Relaxed structures: Mg3Nb2O8

In Mg3Nb2O8, every O atom was replaced by S or Se. Each began in the structure of Mg3Nb2O8, and the atoms and the lattice relaxed within its symmetry.

Mg3Nb2S8 (C2/m), relaxed in PBEsol (Quantum ESPRESSO):
{"group": "C2/m", "cell": {"a": 12.526, "b": 7.477, "c": 6.388, "beta": 109.96}, "sites": [["Mg", "2a", 0, 0, 0], ["Mg", "4h", 0, 0.2596, 0.5], ["Nb", "4i", 0.1851, 0.5, 0.1283], ["S", "4i", 0.1149, 0, 0.7374], ["S", "4i", 0.1275, 0.5, 0.7532], ["S", "8j", 0.1273, 0.2491, 0.254]]}

Mg3Nb2S8 (C2/m), relaxed in r2SCAN (VASP):
{"group": "C2/m", "cell": {"a": 12.647, "b": 7.516, "c": 6.431, "beta": 109.95}, "sites": [["Mg", "2a", 0, 0, 0], ["Mg", "4h", 0, 0.2583, 0.5], ["Nb", "4i", 0.1854, 0.5, 0.1284], ["S", "4i", 0.1147, 0, 0.7387], ["S", "4i", 0.1254, 0.5, 0.7546], ["S", "8j", 0.1259, 0.2511, 0.2521]]}

Mg3Nb2Se8 (C2/m), relaxed in PBEsol (Quantum ESPRESSO):
{"group": "C2/m", "cell": {"a": 13.122, "b": 7.851, "c": 6.689, "beta": 109.85}, "sites": [["Mg", "2a", 0, 0, 0], ["Mg", "4h", 0, 0.2606, 0.5], ["Nb", "4i", 0.1844, 0.5, 0.1267], ["Se", "4i", 0.1149, 0, 0.7361], ["Se", "4i", 0.1303, 0.5, 0.7499], ["Se", "8j", 0.1295, 0.2465, 0.2565]]}

Mg3Nb2Se8 (C2/m), relaxed in r2SCAN (VASP):
{"group": "C2/m", "cell": {"a": 13.281, "b": 7.897, "c": 6.748, "beta": 109.83}, "sites": [["Mg", "2a", 0, 0, 0], ["Mg", "4h", 0, 0.2585, 0.5], ["Nb", "4i", 0.1852, 0.5, 0.1269], ["Se", "4i", 0.1144, 0, 0.7379], ["Se", "4i", 0.1267, 0.5, 0.752], ["Se", "8j", 0.1271, 0.2498, 0.2534]]}
